Triclinic Sr2TlInBr2Cl4 from first principles

Sr2TlInBr2Cl4 was modelled from Sr2TlInBr6 (R3) by replacing 66.7% of the Br by Cl in an ordered pattern.

How was it computed?
We optimised the atoms and lattice with plane-wave r2SCAN in our DFT code. We then ran G0W0@PBE (VASP) on the result.

Computing times, on virtual CPUs of a shared AMD EPYC server
Method | k-points | One run
r2SCAN (our DFT code) | 4×4×4 | 2.6 min on 1 CPU
r2SCAN (our DFT code, second run) | 4×4×4 | 77 s on 1 CPU
rMGGAC (VASP) | 4×4×4 | not given
DSH (VASP) | 2×2×2 | not given
HSE06 (our DFT code) | 2×2×2 | 44 s on 1 CPU
G0W0@PBE (VASP) | 2×2×2 | not given
evGW0@r2SCAN (VASP) | 2×2×2 | not given
One run is the wall time to compute the 10-atom cell from scratch, at fixed geometry with those k-points, plus any analysis of its bands, orbitals and charges, which differs between methods. One run of DSH (VASP) leaves out the run for its permittivity.

The G0W0@PBE gap is rough, as its basis and k-mesh aren't fully converged. Spin-orbit coupling is left out of the properties listed below, though the crystal holds Tl. The formation energy's elemental references include the Br2 molecule.

Where are the atoms?
The crystal is triclinic (P1). Its primitive cell in JSON:
{"lattice_angstrom": [[4.1667, 2.0259, 6.6379], [-3.8547, 2.2256, 6.3907], [0.3286, -4.6206, 6.6375]], "species": ["Br", "Br", "Cl", "Cl", "Cl", "Cl", "Sr", "Sr", "In", "Tl"], "fractional": [[0.9472, 0.5575, 0.1327], [0.6332, 0.0641, 0.4464], [0.6022, 0.1433, 0.9352], [0.1406, 0.9407, 0.5568], [0.0639, 0.4407, 0.6401], [0.4306, 0.6476, 0.1069], [0.7846, 0.7915, 0.7909], [0.2906, 0.2907, 0.284], [0.4821, 0.5118, 0.5121], [0.019, 0.0063, 0.9891]]}

What does the calculation predict?
Method | Band gap (eV) | Formation energy (eV/atom) | Volume per atom (Å³) | Mean static permittivity
r2SCAN | 3.92 | −2.031 | 35.41 | 13.3
G0W0@PBE | 5.44 | n/a | n/a | n/a

In r2SCAN the gap is direct; the valence edge is mainly In s, Br p and Cl p; the conduction edge is mainly In p and Tl p. The self-consistent evGW0@r2SCAN in the program VASP gives a band gap of 5.85 eV.

What is known of its stability?
At 0 K, r2SCAN finds no imaginary vibration at the zone centre.